Relaxed structures: KLaTi2O6

One point defect at a time was put into KLaTi2O6: O vacancy (site 3 of 3); Ti vacancy. The perfect cell has 30 atoms. Its lattice was held, and the atoms relaxed.

A neutral O vacancy (site 3 of 3) in KLaTi2O6 (Amm2), 30-atom cell, spin-polarized, relaxed in PBE (Quantum ESPRESSO):
{"group": "Amm2", "cell": {"a": 7.857, "b": 16.753, "c": 5.605}, "sites": [["K", "2b", 0.5, 0, 0.995], ["K", "4e", 0.5, 0.169, 0.4948], ["La", "2a", 0, 0, 0.9948], ["La", "4d", 0, 0.1709, 0.4946], ["O", "2b", 0.5, 0, 0.4951], ["O", "4d", 0, 0.1777, 0.995], ["O", "4e", 0.5, 0.1573, 0.9949], ["O", "8f", 0.206, 0.0805, 0.7354], ["O", "8f", 0.206, 0.0805, 0.2545], ["O", "8f", 0.2458, 0.25, 0.2449], ["Ti", "4c", 0.2617, 0, 0.4948], ["Ti", "8f", 0.2546, 0.1685, 0.9947]]}

A neutral Ti vacancy in KLaTi2O6 (Amm2), 30-atom cell, spin-polarized, relaxed in PBE (Quantum ESPRESSO):
29
Lattice="3.9703 -3.956 -0.0024 -0.0024 0.0024 -7.8571 7.8974 3.9557 -0.0012" pbc="T T T"
La 0.031 -0.03 -7.753
La 3.852 -0.041 -7.803
La 7.952 0.103 -7.804
O 4.118 -1.973 -6.394
O 9.885 -0.156 -6.395
O 2.037 0.171 -6.15
O 7.734 1.918 -6.152
O 7.879 -1.861 -6.018
O 5.816 0.04 -6.017
Ti 6.006 -1.981 -5.82
Ti 5.929 1.913 -5.819
K 0.045 -0.045 -4.088
K 3.839 -0.084 -4.007
K 7.995 0.117 -4.008
O 5.839 -1.951 -3.921
O 5.899 2.08 -3.92
O 2.034 -2.026 -3.766
Ti 2.003 -1.996 -2.049
Ti 5.917 -1.968 -2.038
Ti 5.917 2.002 -2.037
O 7.82 -1.86 -1.864
O 5.815 0.098 -1.863
O 1.958 0.063 -1.793
O 7.841 1.997 -1.794
O 3.944 -1.944 -1.691
O 9.856 0.019 -1.692
O 1.842 -1.836 -0.003
O 6.01 -1.815 -0.031
O 5.764 1.908 -0.03
